Relaxed structures: Ru

One point defect at a time was put into pure Ru: Ru vacancy; Ru interstitial; C interstitial. The perfect cell has 27 atoms. Its lattice was held, and the atoms relaxed.

A neutral Ru vacancy in Ru (Fm-3m), 27-atom cell, relaxed in LDA (Quantum ESPRESSO):
{"group": "Fm-3m", "cell": {"a": 11.239}, "sites": [["Ru", "24e", 0, 0, 0.3325], ["Ru", "32f", 0.1664, 0.1664, 0.3336], ["Ru", "48h", 0, 0.1683, 0.1683]]}

A neutral Ru interstitial in Ru (Fm-3m), 27-atom cell, relaxed in LDA (Quantum ESPRESSO):
{"group": "I4/mmm", "cell": {"a": 7.947, "c": 11.239}, "sites": [["Ru", "4e", 0, 0, 0.0961], ["Ru", "4e", 0, 0, 0.3338], ["Ru", "8h", 0.163, 0.163, 0.5], ["Ru", "8i", 0, 0.3319, 0], ["Ru", "16m", 0.1893, 0.1893, 0.1663], ["Ru", "16n", 0, 0.3362, 0.3328]]}

A neutral C interstitial in Ru (Fm-3m), 27-atom cell, relaxed in LDA (Quantum ESPRESSO):
{"group": "Fm-3m", "cell": {"a": 11.239}, "sites": [["C", "4b", 0, 0, 0.5], ["Ru", "4a", 0, 0, 0], ["Ru", "24e", 0, 0, 0.3241], ["Ru", "32f", 0.1679, 0.1679, 0.3321], ["Ru", "48h", 0, 0.1672, 0.1672]]}
